In3Ga4AlS8 (P3m1)

In3Ga4AlS8 was built from In3Ga4AlSe8 (P3m1; itself made from GaSe by substitution) by replacing Se by S.

VASP relaxed the cell in PBE+D3(BJ), with PBE PAW potentials (Al, S, Ga_d, In_d), a 450 eV cutoff, Gaussian smearing of 0.02 eV. That geometry also served for the hybrid HSE06@PBE (GPAW).

Computing times, on virtual CPUs of a shared server
Method | k-points | One run
PBE+D3(BJ) (VASP) | 8×8×1 | not given
HSE06@PBE (GPAW) | 5×5×1 | 4.9 min on 4 CPUs
One run is the wall time to compute the 16-atom cell from scratch, at fixed geometry with those k-points, plus any analysis of its bands, orbitals and charges, which differs between methods.

The formation energy's elemental references include the S8 molecule.

data_In3Ga4AlS8
_symmetry_space_group_name_H-M 'P3m1'
_symmetry_Int_Tables_number 156
_cell_length_a 3.684
_cell_length_b 3.684
_cell_length_c 31.435
_cell_angle_alpha 90
_cell_angle_beta 90
_cell_angle_gamma 120
loop_
_atom_site_label
_atom_site_fract_x
_atom_site_fract_y
_atom_site_fract_z
Al1 0 0 0.9584
Ga1 0.3333 0.6667 0.2001
Ga2 0.6667 0.3333 0.7175
Ga3 0 0 0.0377
Ga4 0.6667 0.3333 0.7955
S1 0 0 0.6845
S2 0.6667 0.3333 0.9271
S3 0.6667 0.3333 0.0713
S4 0 0 0.325
S5 0 0 0.1669
S6 0.3333 0.6667 0.5903
S7 0 0 0.8289
S8 0.3333 0.6667 0.4191
In1 0 0 0.5488
In2 0.3333 0.6667 0.2836
In3 0 0 0.4603

Band gap (eV): PBE+D3(BJ) gives 1.23, HSE06@PBE gives 2.03
Formation energy (eV/atom): PBE+D3(BJ) gives −0.672
Volume per atom (Å³): PBE+D3(BJ) gives 23.09
Harmonic-mean electron mass (m_e): PBE+D3(BJ) gives 0.200

In PBE+D3(BJ) the gap is direct; the valence edge is mainly S p.